Relaxed structures from a DFT study of P on O's site in HfO2 (Pca21)

They can include metastable forms and reference structures, such as a clean host or a free molecule. Learned potentials proposed many of the starting structures, and made any amorphous part.

A periodic cell (Hf32O63P, charge +2, atomic moments summing to 0.8 μB), relaxed in r2SCAN:
96
Lattice="10.4923 0 0 5.2462 -10.0601 0 5.2462 0 -10.1175" pbc="T T T"
O 17.11 -5.222 -8.864
O 14.485 -4.828 -8.851
O 9.21 -4.739 -8.872
O 6.7 -0.132 -8.912
O 12.04 -0.127 -8.871
O 14.624 -9.913 -8.832
O 11.845 -5.245 -8.834
O 9.518 -9.484 -8.703
O 11.231 -2.85 -8.359
O 16.422 -7.867 -8.291
O 13.728 -7.246 -8.312
O 5.936 -2.854 -8.314
O 8.562 -2.134 -8.262
O 13.851 -2.063 -8.336
O 8.547 -7.104 -8.208
P 10.574 -8.353 -8.005
Hf 15.532 -6.184 -7.576
Hf 7.641 -3.821 -7.598
Hf 12.96 -3.82 -7.595
Hf 10.363 -1.22 -7.551
Hf 13.105 -9.013 -7.536
Hf 18.092 -8.83 -7.502
Hf 10.226 -5.899 -7.507
Hf 5.12 -1.224 -7.509
O 9.053 -9.899 -6.316
O 14.374 -9.904 -6.272
O 6.44 -5.228 -6.339
O 11.708 -5.146 -6.311
O 14.306 -4.844 -6.326
O 9.06 -4.745 -6.309
O 6.557 -0.31 -6.295
O 11.681 -0.146 -6.334
O 12.445 -7.903 -5.818
O 15.031 -7.209 -5.784
O 7.162 -2.899 -5.755
O 12.405 -2.809 -5.827
O 4.549 -2.196 -5.794
O 7.149 -7.883 -5.701
O 9.8 -7.071 -5.667
O 9.808 -2.167 -5.749
Hf 10.69 -8.859 -5.135
Hf 13.281 -6.212 -5.051
Hf 15.889 -8.887 -5.002
Hf 8.04 -6.188 -5.03
Hf 5.416 -3.881 -5.043
Hf 10.684 -3.828 -5.001
Hf 8.038 -1.221 -5.021
Hf 13.286 -1.166 -5.048
O 9.305 -9.856 -3.818
O 14.52 -9.895 -3.761
O 6.637 -5.247 -3.792
O 11.919 -5.208 -3.792
O 14.523 -4.851 -3.796
O 9.277 -4.829 -3.787
O 6.654 -0.18 -3.803
O 11.912 -0.19 -3.833
O 11.214 -7.882 -3.282
O 13.834 -7.224 -3.276
O 5.964 -2.869 -3.253
O 3.344 -2.171 -3.262
O 5.931 -7.951 -3.151
O 8.563 -7.181 -3.225
O 11.23 -2.861 -3.238
O 8.58 -2.201 -3.221
Hf 7.77 -8.915 -2.582
Hf 5.092 -1.166 -2.558
Hf 12.928 -8.89 -2.542
Hf 5.066 -6.21 -2.538
Hf 10.327 -6.218 -2.537
Hf 7.699 -3.902 -2.546
Hf 12.971 -3.859 -2.519
Hf 10.32 -1.213 -2.542
O 1.291 -0.273 -1.356
O 9.111 -9.865 -1.262
O 6.463 -5.239 -1.266
O 11.714 -5.228 -1.276
O 3.843 -4.859 -1.27
O 9.087 -4.842 -1.262
O 6.465 -0.208 -1.273
O 14.329 -9.9 -1.229
O 7.189 -7.895 -0.757
O 12.411 -7.881 -0.729
O 4.512 -7.198 -0.74
O 9.795 -7.197 -0.704
O 1.933 -2.886 -0.69
O 7.156 -2.891 -0.741
O 4.549 -2.187 -0.742
O 9.794 -2.168 -0.71
Hf 5.484 -8.902 -0.322
Hf 7.992 -1.256 -0.059
Hf 10.691 -8.888 -0.004
Hf 8.039 -6.211 -0.003
Hf 13.255 -6.188 -0.012
Hf 5.405 -3.875 -0.037
Hf 10.66 -3.879 -0.021
Hf 2.838 -1.2 -0.01

A periodic cell (Hf32O63P, charge +1), relaxed in r2SCAN:
96
Lattice="10.4923 0 0 5.2462 -10.0601 0 5.2462 0 -10.1175" pbc="T T T"
Hf 13.272 -6.233 -10.103
O 19.703 -9.934 -8.959
O 14.548 -9.882 -8.851
O 9.2 -4.79 -8.888
O 11.862 -0.259 -8.867
O 6.667 -0.146 -8.901
O 17.166 -5.27 -8.838
O 11.93 -5.174 -8.822
O 14.545 -4.874 -8.838
O 16.508 -7.882 -8.318
O 13.742 -7.255 -8.289
O 5.927 -2.844 -8.323
O 13.816 -2.167 -8.332
O 8.553 -2.141 -8.272
O 8.861 -7.362 -8.161
O 11.152 -2.939 -8.244
P 10.524 -7.979 -8.06
Hf 18.113 -8.993 -7.574
Hf 15.563 -6.213 -7.571
Hf 7.624 -3.818 -7.592
Hf 13.013 -3.813 -7.556
Hf 10.323 -1.216 -7.583
Hf 5.082 -1.121 -7.615
Hf 13.033 -9.003 -7.524
Hf 10.352 -5.727 -7.465
O 9.069 -9.893 -6.343
O 14.364 -9.894 -6.33
O 6.439 -5.218 -6.33
O 14.335 -4.855 -6.315
O 9.029 -4.713 -6.267
O 6.523 -0.276 -6.322
O 11.703 -0.182 -6.342
O 11.764 -5.112 -6.225
O 7.188 -7.891 -5.785
O 15.049 -7.209 -5.778
O 7.153 -2.87 -5.764
O 12.418 -2.808 -5.763
O 4.544 -2.182 -5.818
O 12.484 -7.928 -5.74
O 9.811 -2.135 -5.724
O 9.832 -7.013 -5.598
Hf 10.677 -8.816 -5.154
Hf 5.42 -3.844 -5.051
Hf 15.925 -8.883 -5.043
Hf 8.04 -6.198 -5.028
Hf 13.302 -6.202 -5.024
Hf 8.024 -1.192 -5.043
Hf 13.322 -1.169 -5.045
Hf 10.681 -3.78 -4.949
O 14.518 -9.867 -3.83
O 9.302 -9.837 -3.825
O 6.66 -5.217 -3.779
O 11.928 -5.202 -3.752
O 9.289 -4.817 -3.752
O 14.542 -4.84 -3.79
O 6.649 -0.176 -3.813
O 11.911 -0.187 -3.829
O 11.202 -7.876 -3.261
O 13.835 -7.197 -3.252
O 5.953 -7.917 -3.232
O 8.55 -7.177 -3.201
O 5.963 -2.851 -3.242
O 11.232 -2.851 -3.2
O 3.352 -2.162 -3.247
O 8.579 -2.19 -3.247
Hf 7.737 -8.902 -2.556
Hf 12.921 -8.874 -2.569
Hf 10.307 -1.174 -2.571
Hf 5.096 -1.145 -2.558
Hf 5.09 -6.209 -2.537
Hf 10.317 -6.212 -2.528
Hf 7.703 -3.876 -2.515
Hf 12.977 -3.85 -2.51
O 9.099 -9.87 -1.274
O 14.322 -9.907 -1.348
O 3.85 -4.852 -1.276
O 1.265 -0.279 -1.335
O 6.468 -0.186 -1.281
O 6.453 -5.243 -1.245
O 11.722 -5.242 -1.25
O 9.077 -4.854 -1.238
O 4.493 -7.221 -0.772
O 7.134 -7.917 -0.73
O 12.418 -7.897 -0.707
O 9.777 -7.215 -0.7
O 1.942 -2.9 -0.676
O 7.154 -2.884 -0.707
O 4.551 -2.169 -0.719
O 9.789 -2.186 -0.744
Hf 5.382 -8.962 -0.224
Hf 13.275 -6.173 -0.062
Hf 10.667 -8.901 -0.013
Hf 10.652 -3.868 -0.004
Hf 5.427 -3.844 -0.02
Hf 2.805 -1.181 -0.01
Hf 8.034 -1.187 -0.042

A periodic cell (Hf64O127P, charge -1), relaxed in r2SCAN:
192
Lattice="0 10.0601 10.1175 0 10.0601 -10.1175 -10.4923 10.0601 0" pbc="T T T"
O -1.291 10.175 -8.967
O -3.886 14.921 -8.874
O -6.468 15.285 -8.859
O -9.025 19.848 -8.91
O -2.083 13.084 -8.251
O -7.137 17.935 -8.298
Hf -0.135 8.963 -7.613
Hf -2.766 11.273 -7.611
Hf -5.422 13.919 -7.592
Hf -8.047 16.271 -7.579
O -1.43 10.213 -6.348
O -4.051 14.914 -6.33
O -6.661 15.261 -6.329
O -9.152 19.773 -6.302
O -0.686 7.889 -5.787
O -3.297 12.228 -5.765
O -5.942 12.917 -5.774
O -3.356 17.292 -5.792
O -5.948 17.914 -5.781
O -8.533 17.196 -5.725
O -8.417 22.194 -5.601
O -0.684 13.083 -5.544
Hf -10.269 21.345 -5.179
Hf -2.432 8.89 -5.071
Hf -5.057 11.236 -5.069
Hf -7.698 13.918 -5.059
Hf -10.315 16.276 -5.061
Hf -2.463 13.921 -5.014
Hf -5.077 16.251 -5.044
Hf -7.685 18.917 -5.031
O -1.202 5.217 -3.8
O -3.825 9.87 -3.808
O -6.442 10.248 -3.805
O -1.197 10.287 -3.842
O -9.08 14.886 -3.786
O -3.845 14.915 -3.779
O -6.461 15.273 -3.787
O -1.21 15.311 -3.756
O -9.087 19.927 -3.801
O -3.822 19.936 -3.798
O -6.447 20.305 -3.776
O -9.06 24.973 -3.778
O -1.905 7.9 -3.255
O -4.543 12.231 -3.251
O -7.165 12.909 -3.254
O -1.922 17.939 -3.267
O -1.964 12.963 -3.166
O -9.788 17.26 -3.237
O -4.542 17.269 -3.245
O -7.164 17.936 -3.211
O -9.789 22.291 -3.233
O -7.147 22.999 -3.205
Hf -0.163 8.925 -2.571
Hf -8.057 21.297 -2.553
Hf -0.176 3.852 -2.528
Hf -2.778 6.212 -2.531
Hf -5.404 8.887 -2.54
Hf -8.031 11.22 -2.545
Hf -2.782 11.232 -2.543
Hf -5.43 13.905 -2.516
Hf -0.172 13.906 -2.531
Hf -8.05 16.249 -2.52
Hf -2.799 16.26 -2.512
Hf -5.422 18.942 -2.514
O -1.404 5.216 -1.274
O -4.024 9.868 -1.276
O -6.645 10.253 -1.271
O -1.405 10.253 -1.29
O -9.295 14.892 -1.253
O -4.053 14.884 -1.259
O -6.683 15.256 -1.251
O -9.279 19.931 -1.276
O -4.045 19.933 -1.269
O -6.666 20.312 -1.263
O -9.291 24.963 -1.259
O -1.422 15.278 -1.247
O -0.741 2.83 -0.743
O -3.315 7.202 -0.721
O -5.93 7.875 -0.749
O -0.698 7.905 -0.725
O -8.595 12.218 -0.742
O -3.325 12.221 -0.711
O -5.967 12.905 -0.714
O -0.697 12.921 -0.705
O -3.345 17.231 -0.717
O -8.573 17.26 -0.712
O -5.951 17.943 -0.706
O -0.708 17.935 -0.746
O -8.564 22.29 -0.717
O -3.332 22.289 -0.712
O -5.939 22.991 -0.699
O -8.558 27.299 -0.704
Hf -10.349 11.173 -0.122
Hf -2.468 3.863 0.009
Hf -5.081 6.189 -0.014
Hf -7.67 8.86 -0.016
Hf -2.438 8.889 -0.007
Hf -5.052 11.233 -0.005
Hf -7.722 13.885 0.033
Hf -2.447 13.913 0.001
Hf -5.085 16.248 0.009
Hf -10.317 16.29 -0.019
Hf -2.475 18.927 -0.007
Hf -7.695 18.952 -0.005
Hf -10.309 21.298 -0.011
Hf -5.082 21.291 0.008
Hf -7.703 23.977 0.004
Hf -10.323 26.331 0.018
O -1.283 5.339 1.236
O -1.196 10.258 1.245
O -3.809 9.876 1.256
O -6.395 10.203 1.261
O -9.103 14.929 1.283
O -3.83 14.901 1.264
O -6.465 15.263 1.273
O -1.204 15.27 1.266
O -9.077 19.931 1.253
O -3.849 19.93 1.257
O -6.465 20.306 1.26
O -9.079 24.96 1.268
O -4.54 7.209 1.78
O -1.933 7.927 1.836
O -4.532 12.229 1.812
O -7.136 12.879 1.808
O -1.914 12.92 1.813
O -9.796 17.264 1.825
O -4.543 17.259 1.809
O -1.903 17.929 1.794
O -7.163 17.951 1.812
O -9.783 22.29 1.809
O -4.569 22.27 1.826
O -7.17 22.982 1.811
O -9.785 27.328 1.832
P -10.079 11.996 2.204
Hf -2.845 6.236 2.518
Hf -5.379 8.863 2.549
Hf -0.17 8.898 2.525
Hf -2.782 11.236 2.523
Hf -5.41 13.913 2.537
Hf -0.165 13.918 2.53
Hf -8.028 16.281 2.547
Hf -2.78 16.274 2.526
Hf -5.403 18.957 2.524
Hf -8.039 21.293 2.525
Hf -0.256 4.158 2.614
Hf -7.861 11.134 2.562
O -3.999 9.872 3.79
O -6.556 10.202 3.847
O -1.396 10.261 3.776
O -4.032 14.901 3.792
O -9.278 14.958 3.837
O -6.657 15.271 3.797
O -1.412 15.277 3.788
O -9.274 19.941 3.774
O -4.028 19.948 3.776
O -6.65 20.311 3.784
O -9.288 24.948 3.796
O -1.472 5.324 3.851
O -3.313 12.23 4.341
O -5.916 12.92 4.346
O -0.697 12.92 4.34
O -8.565 17.286 4.348
O -3.32 17.264 4.331
O -5.937 17.948 4.334
O -8.566 22.292 4.337
O -0.686 7.918 4.362
Hf -2.443 8.895 5.047
Hf -10.313 21.295 5.049
Hf -5.05 11.227 5.07
Hf -7.679 13.904 5.095
Hf -2.443 13.921 5.054
Hf -10.316 16.303 5.118
Hf -5.06 16.265 5.057
Hf -7.679 18.956 5.054
O -1.207 10.251 6.297
O -3.817 14.906 6.319
O -6.433 15.279 6.325
O -9.07 19.935 6.29
O -4.537 12.233 6.876
O -1.918 12.916 6.858
O -9.768 17.268 6.886
O -4.525 17.265 6.861
O -7.156 17.947 6.866
O -9.791 22.277 6.874
Hf -0.186 8.88 7.563
Hf -2.799 11.241 7.584
Hf -5.407 13.916 7.598
Hf -8.027 16.261 7.604
O -1.43 10.21 8.794
O -4.029 14.909 8.842
O -9.252 19.875 8.792
O -6.654 15.273 8.851

A periodic cell (Hf64O127P, charge +1), relaxed in r2SCAN:
192
Lattice="0 10.0601 10.1175 0 10.0601 -10.1175 -10.4923 10.0601 0" pbc="T T T"
O -3.889 14.925 -8.878
O -6.475 15.292 -8.863
O -9.045 19.827 -8.928
O -0.926 10.746 -8.652
O -7.148 17.941 -8.298
O -2.072 13.121 -8.216
P -10.257 21.931 -7.99
Hf -5.437 13.942 -7.59
Hf -8.035 16.259 -7.585
Hf -0.094 8.865 -7.537
Hf -2.834 11.343 -7.525
O -1.42 10.239 -6.315
O -4.053 14.924 -6.328
O -6.662 15.272 -6.328
O -9.16 19.791 -6.286
O -0.684 7.884 -5.787
O -5.958 12.922 -5.781
O -3.356 17.298 -5.786
O -5.949 17.927 -5.778
O -8.502 22.254 -5.755
O -3.34 12.254 -5.725
O -8.545 17.21 -5.739
O -0.719 13.057 -5.594
Hf -2.44 8.91 -5.051
Hf -7.7 13.921 -5.063
Hf -10.307 16.257 -5.054
Hf -10.284 21.342 -5.13
Hf -5.09 11.249 -5.045
Hf -2.469 13.941 -5.009
Hf -5.084 16.262 -5.042
Hf -7.678 18.91 -5.017
O -1.209 5.225 -3.803
O -3.829 9.879 -3.803
O -6.45 10.239 -3.806
O -1.197 10.288 -3.813
O -9.088 14.885 -3.79
O -3.859 14.908 -3.78
O -6.47 15.279 -3.786
O -1.219 15.307 -3.77
O -9.081 19.945 -3.797
O -3.819 19.945 -3.787
O -6.445 20.304 -3.782
O -9.066 24.976 -3.789
O -1.905 7.903 -3.261
O -7.157 12.912 -3.268
O -9.779 22.306 -3.264
O -4.557 12.226 -3.225
O -1.96 12.963 -3.175
O -9.785 17.266 -3.241
O -4.537 17.27 -3.248
O -7.162 17.94 -3.212
O -1.924 17.941 -3.243
O -7.15 22.978 -3.241
Hf -7.994 11.205 -2.594
Hf -0.177 3.866 -2.542
Hf -2.781 6.218 -2.537
Hf -5.398 8.884 -2.539
Hf -0.163 8.922 -2.55
Hf -2.785 11.238 -2.526
Hf -5.433 13.91 -2.512
Hf -0.173 13.906 -2.528
Hf -2.799 16.242 -2.537
Hf -8.053 16.256 -2.521
Hf -5.42 18.947 -2.516
Hf -8.045 21.29 -2.53
O -1.404 5.222 -1.277
O -4.023 9.868 -1.272
O -6.636 10.258 -1.276
O -1.406 10.259 -1.272
O -9.286 14.895 -1.256
O -4.048 14.902 -1.261
O -6.676 15.271 -1.253
O -1.417 15.29 -1.253
O -9.278 19.932 -1.268
O -4.041 19.927 -1.261
O -6.657 20.313 -1.255
O -9.282 24.957 -1.271
O -1.42 20.281 -1.205
O -0.735 2.851 -0.757
O -5.932 7.871 -0.757
O -8.551 12.231 -0.778
O -3.319 7.205 -0.725
O -0.704 7.905 -0.723
O -3.329 12.233 -0.704
O -5.963 12.926 -0.695
O -0.697 12.93 -0.702
O -3.349 17.241 -0.743
O -8.569 17.259 -0.704
O -5.944 17.939 -0.713
O -0.701 17.948 -0.717
O -8.572 22.295 -0.724
O -3.325 22.311 -0.716
O -5.94 22.983 -0.712
O -8.561 27.296 -0.707
Hf -10.25 11.224 -0.276
Hf -2.479 3.888 -0.004
Hf -5.078 6.188 -0.023
Hf -7.656 8.847 -0.026
Hf -2.444 8.896 0.001
Hf -5.055 11.237 -0.008
Hf -7.718 13.906 0.019
Hf -2.452 13.922 0.004
Hf -5.104 16.236 0.008
Hf -10.32 16.293 -0.025
Hf -7.682 18.949 0.006
Hf -2.509 18.863 -0.047
Hf -10.311 21.3 0.003
Hf -5.057 21.307 0.012
Hf -7.702 23.972 0.001
Hf -10.311 26.311 -0.002
O -1.292 5.351 1.238
O -3.681 20.023 1.247
O -3.816 9.889 1.263
O -6.408 10.205 1.259
O -1.194 10.263 1.264
O -9.142 14.883 1.291
O -3.833 14.931 1.262
O -6.478 15.247 1.274
O -1.221 15.317 1.268
O -9.053 19.942 1.259
O -6.403 20.285 1.268
O -9.089 24.956 1.258
O -4.55 7.215 1.775
O -1.938 7.935 1.844
O -4.564 12.238 1.815
O -7.264 12.862 1.823
O -1.927 12.939 1.815
O -9.798 17.263 1.817
O -4.49 17.32 1.754
O -7.148 17.934 1.816
O -1.867 18.082 1.778
O -9.789 22.297 1.819
O -4.576 22.3 1.835
O -7.174 22.981 1.807
O -9.79 27.298 1.845
Hf -2.86 6.255 2.517
Hf -5.381 8.869 2.549
Hf -0.173 8.9 2.535
Hf -7.908 11.067 2.54
Hf -2.789 11.246 2.531
Hf -0.175 13.925 2.529
Hf -8.051 16.274 2.543
Hf -2.779 16.305 2.519
Hf -5.4 18.951 2.55
Hf -8.044 21.302 2.541
Hf -0.309 4.149 2.603
Hf -5.432 13.905 2.552
O -1.468 5.329 3.837
O -4.014 9.882 3.799
O -6.586 10.213 3.832
O -1.411 10.271 3.802
O -9.309 14.946 3.821
O -4.04 14.937 3.76
O -6.681 15.267 3.795
O -1.418 15.294 3.785
O -9.29 19.946 3.775
O -4.051 19.979 3.784
O -6.667 20.309 3.791
O -9.284 24.948 3.791
O -3.33 12.25 4.332
O -5.933 12.923 4.346
O -0.698 12.932 4.345
O -8.576 17.277 4.336
O -3.323 17.299 4.301
O -5.942 17.943 4.32
O -0.692 7.925 4.375
O -8.577 22.288 4.358
Hf -2.446 13.927 5.048
Hf -7.694 18.946 5.044
Hf -2.454 8.899 5.06
Hf -5.053 11.236 5.078
Hf -7.7 13.901 5.078
Hf -10.317 16.303 5.109
Hf -5.067 16.264 5.057
Hf -10.326 21.296 5.06
O -3.823 14.911 6.303
O -6.44 15.278 6.319
O -9.075 19.93 6.271
O -1.208 10.253 6.351
O -1.914 12.918 6.85
O -4.521 17.27 6.846
O -4.524 12.231 6.881
O -9.77 17.265 6.885
O -7.155 17.945 6.857
O -9.795 22.259 6.912
Hf -0.184 8.854 7.567
Hf -2.793 11.251 7.601
Hf -5.412 13.912 7.586
Hf -8.018 16.255 7.593
O -9.218 19.869 8.749
O -4.026 14.908 8.831
O -6.65 15.267 8.845

A periodic cell (Hf64O127P, charge +3), relaxed in r2SCAN:
192
Lattice="0 10.0601 10.1175 0 10.0601 -10.1175 -10.4923 10.0601 0" pbc="T T T"
O -9.169 19.833 -8.975
O -3.87 14.883 -8.854
O -1.192 10.307 -8.848
O -6.486 15.331 -8.845
O -1.8 12.96 -8.301
O -7.249 18.09 -8.187
Hf -0.227 8.846 -7.585
Hf -2.789 11.267 -7.578
Hf -5.436 13.937 -7.577
Hf -8.06 16.272 -7.563
O -1.403 10.255 -6.318
O -4.05 14.917 -6.313
O -6.674 15.27 -6.318
O -9.248 19.843 -6.326
O -8.607 22.383 -5.945
O -0.722 7.887 -5.777
O -3.32 12.244 -5.767
O -5.954 12.925 -5.764
O -0.705 12.941 -5.792
O -3.384 17.322 -5.813
O -5.953 17.898 -5.755
O -8.569 17.224 -5.716
Hf -5.076 11.247 -5.058
Hf -10.335 16.257 -5.051
Hf -2.464 8.886 -5.048
Hf -7.705 13.92 -5.05
Hf -2.465 13.909 -5.004
Hf -5.075 16.239 -5.024
Hf -7.675 18.864 -4.961
Hf -10.386 21.268 -5.026
O -1.212 5.224 -3.785
O -3.838 9.881 -3.791
O -6.46 10.274 -3.794
O -1.216 10.255 -3.792
O -9.099 14.894 -3.793
O -3.829 14.899 -3.767
O -6.463 15.274 -3.777
O -1.191 15.265 -3.768
O -3.833 19.94 -3.783
O -9.084 19.96 -3.813
O -6.45 20.304 -3.751
O -9.054 25.003 -3.756
O -1.917 17.927 -3.265
O -9.76 22.327 -3.329
O -7.152 22.975 -3.271
O -1.919 7.897 -3.245
O -4.551 12.242 -3.23
O -7.186 12.936 -3.207
O -1.91 12.903 -3.242
O -9.787 17.272 -3.237
O -4.538 17.264 -3.23
O -7.156 17.943 -3.197
Hf -0.182 3.848 -2.531
Hf -2.785 6.211 -2.52
Hf -5.412 8.902 -2.542
Hf -0.179 8.889 -2.512
Hf -8.038 11.231 -2.538
Hf -2.808 11.235 -2.512
Hf -5.43 13.916 -2.503
Hf -0.162 13.915 -2.508
Hf -8.056 16.255 -2.533
Hf -2.807 16.265 -2.5
Hf -5.4 18.948 -2.488
Hf -8.034 21.29 -2.514
O -1.395 5.2 -1.267
O -4.041 9.864 -1.258
O -6.66 10.248 -1.275
O -1.422 10.258 -1.269
O -9.27 14.889 -1.274
O -6.674 15.299 -1.256
O -1.423 15.283 -1.251
O -9.284 19.944 -1.277
O -9.293 24.967 -1.251
O -4.059 14.902 -1.238
O -4.025 19.939 -1.248
O -6.658 20.314 -1.243
O -0.7 2.835 -0.692
O -3.327 7.195 -0.702
O -5.963 7.85 -0.739
O -0.718 7.907 -0.714
O -3.351 12.247 -0.713
O -6.02 12.917 -0.671
O -0.72 12.917 -0.72
O -8.589 17.267 -0.718
O -3.347 17.259 -0.695
O -5.947 17.948 -0.69
O -0.711 17.959 -0.712
O -8.587 22.314 -0.744
O -3.319 22.294 -0.71
O -5.948 22.98 -0.713
O -8.575 27.287 -0.684
O -8.629 12.198 -0.619
Hf -7.666 8.822 -0.083
Hf -10.378 11.117 -0.138
Hf -7.754 13.96 -0.067
Hf -2.453 3.859 -0.005
Hf -5.073 6.159 -0.029
Hf -2.458 8.902 0.011
Hf -5.057 11.248 -0.016
Hf -2.456 13.928 0.013
Hf -10.323 16.302 -0.023
Hf -5.098 16.253 0.037
Hf -2.478 18.934 0.005
Hf -7.691 18.953 0.009
Hf -10.321 21.3 0.007
Hf -5.072 21.305 0.025
Hf -7.712 23.981 0.018
Hf -10.343 26.312 0.018
O -1.335 5.385 1.232
O -6.359 10.141 1.207
O -9.149 14.93 1.247
O -3.812 9.905 1.277
O -1.203 10.269 1.259
O -3.842 14.902 1.287
O -6.498 15.144 1.284
O -1.228 15.285 1.275
O -9.072 19.94 1.258
O -3.816 19.945 1.278
O -6.445 20.307 1.277
O -9.091 24.963 1.272
O -4.586 7.19 1.77
O -4.658 12.242 1.825
O -1.947 12.929 1.816
O -4.562 17.248 1.831
O -9.821 17.269 1.822
O -7.16 17.93 1.809
O -1.943 17.965 1.81
O -9.787 22.306 1.807
O -4.502 22.318 1.823
O -7.151 22.982 1.804
O -1.965 7.952 1.856
O -9.819 27.296 1.851
O -7.534 12.801 1.951
Hf -2.878 6.268 2.521
Hf -0.185 8.919 2.534
Hf -7.889 10.601 2.464
Hf -2.799 11.252 2.544
Hf -0.177 13.919 2.54
Hf -2.8 16.262 2.537
Hf -5.409 18.959 2.544
Hf -8.047 21.303 2.536
Hf -0.377 4.204 2.6
Hf -5.318 8.83 2.593
P -9.042 12.631 2.61
Hf -5.381 13.944 2.614
Hf -8.077 16.308 2.557
O -4.018 9.898 3.815
O -1.42 10.283 3.789
O -4.051 14.923 3.803
O -9.324 15.012 3.85
O -6.673 15.309 3.812
O -1.43 15.283 3.8
O -9.289 19.958 3.78
O -4.022 19.953 3.79
O -6.654 20.325 3.791
O -9.294 24.968 3.791
O -1.49 5.327 3.858
O -6.574 10.169 3.888
O -3.361 12.269 4.334
O -8.574 17.312 4.348
O -3.332 17.273 4.341
O -0.702 7.936 4.368
O -5.989 12.927 4.362
O -0.709 12.93 4.353
O -5.942 17.977 4.359
O -8.579 22.303 4.35
Hf -2.455 8.91 5.056
Hf -5.07 11.247 5.096
Hf -2.445 13.926 5.078
Hf -7.654 14.025 5.145
Hf -10.326 16.345 5.138
Hf -5.059 16.313 5.083
Hf -7.694 18.984 5.061
Hf -10.323 21.302 5.061
O -1.223 10.257 6.32
O -3.83 14.915 6.326
O -6.444 15.296 6.339
O -9.082 19.946 6.299
O -4.533 12.238 6.882
O -1.918 12.921 6.877
O -9.768 17.278 6.907
O -4.532 17.274 6.878
O -7.166 17.967 6.886
O -9.796 22.274 6.908
Hf -0.197 8.876 7.554
Hf -2.808 11.246 7.588
Hf -5.406 13.91 7.609
Hf -8.025 16.28 7.627
O -1.407 10.239 8.833
O -4.016 14.888 8.844
O -9.272 19.896 8.782
O -6.652 15.262 8.855
